Trigonal In2Au2Sn from first principles

The starting structure is that of Au3In2 (P-3m1), with 1/3 of the Au replaced by Sn in one ordered arrangement.

r2SCAN: meta-GGA DFT (our DFT code), gave the structure
PBEsol: plane-wave DFT (our DFT code), relaxed for itself

Computing times, on virtual CPUs of a shared AMD EPYC server
Method | k-points | One run
r2SCAN (our DFT code) | 10×10×6 | 51 s on 1 CPU
PBEsol (our DFT code) | 10×10×6 | 29 s on 1 CPU
revTPSS (VASP) | 10×10×6 | not given
mBEEF (VASP) | 10×10×6 | not given
HSE06 (our DFT code) | 8×8×5 | 58 s on 4 CPUs
HISS+SOC (our DFT code) | 8×8×5 | 2 min on 16 CPUs
One run is the wall time to compute the 5-atom cell from scratch, at fixed geometry with those k-points, plus any analysis of its bands, orbitals and charges, which differs between methods.

The plasma energy is the unscreened one, from the bands' slopes on the Fermi surface, which was sampled on a fine grid of its own, and not on the k-mesh. It is not the plasmon's energy, which is shifted by transitions between bands. Among metals that have been measured, Drude fits to optical data mostly come within 10% of such values for simple and noble metals. They are up to about 40% lower for transition metals and their compounds, and lower still for strongly correlated ones. The mean over directions is a root mean square. Spin-orbit coupling can matter with Au: in tests on metals with 5d elements, it lowered the plasma energy by 5% typically and 17% at most. The product ρλ of resistivity and mean free path follows from the Fermi surface alone, which was sampled on a fine grid of its own, and not on the k-mesh. It assumes one mean free path λ for all electrons, and gives neither ρ nor λ by itself. The smaller it is, the less resistivity a thin film's or wire's surfaces add. As a guide to real films it is rough: among metals that have been measured, fits to resistivity against thickness match it for some, and are larger for most, at times tenfold. The mean over directions is a harmonic one. Spin-orbit coupling can matter with Au: in tests on W and Pt, it raised ρλ by 10 to 25%.

data_In2Au2Sn
_symmetry_space_group_name_H-M 'P-3m1'
_symmetry_Int_Tables_number 164
_cell_length_a 4.567
_cell_length_b 4.567
_cell_length_c 6.583
_cell_angle_alpha 90
_cell_angle_beta 90
_cell_angle_gamma 120
loop_
_atom_site_label
_atom_site_fract_x
_atom_site_fract_y
_atom_site_fract_z
In1 0.6667 0.3333 0.3467
Sn1 0 0 0
Au1 0.3333 0.6667 0.2133

At 0 K, PBEsol finds no imaginary vibration in a supercell of 90 atoms.

Property | r2SCAN | PBEsol
Formation energy (eV/atom) | −0.158 | −0.155
Volume per atom (Å³) | 23.78 | 23.19
Drude plasma energy (mean over directions), in eV | 8.10 | 7.71
Resistivity times mean free path, ρλ (mean over directions), in 10⁻¹⁶ Ω m² | 9.5 | 9.8

It has no band gap in r2SCAN. It has none in HSE06 or HISS+SOC either.